Computed properties of Cd2AsPTe6 (P31m)

Cd2AsPTe6 was derived from Cd2SbPTe6 (Cm; itself made from ZnPS3 by substitution) by replacing Sb by As.

Method
The geometry is from PBE+D3(BJ) (VASP, 450 eV cutoff) under symmetry constraints.

Computing times, on virtual CPUs of a shared server
Method | k-points | One run
PBE+D3(BJ) (VASP) | 5×5×5 | 2.3 min on 1 CPU
One run is the wall time to compute the 10-atom cell from scratch, at fixed geometry with those k-points, plus any analysis of its bands, orbitals and charges, which differs between methods.

An atom moved by 1.0 Å as the cell relaxed, so its bonds may not be those that it was built with. The cell's proportions changed by 22% as it relaxed. A machine-learned potential finds that this structure, once disturbed, distorts and gains at least 20 meV per atom. The formation energy's elemental references include orthorhombic P.

Structure
data_Cd2AsPTe6
_symmetry_space_group_name_H-M 'P31m'
_symmetry_Int_Tables_number 157
_cell_length_a 7.025
_cell_length_b 7.025
_cell_length_c 6.955
_cell_angle_alpha 90
_cell_angle_beta 90
_cell_angle_gamma 120
loop_
_atom_site_label
_atom_site_fract_x
_atom_site_fract_y
_atom_site_fract_z
P1 0 0 0.1717
Cd1 0.3333 0.6667 0.0047
As1 0 0 0.8228
Te1 0 0.6449 0.7215
Te2 0 0.3347 0.2773

Cd has 6 Te at 3.00 to 3.01 Å.

Properties
Property | PBE+D3(BJ)
Formation energy (eV/atom) | −0.010
Volume per atom (Å³) | 29.73

It has no band gap in PBE+D3(BJ).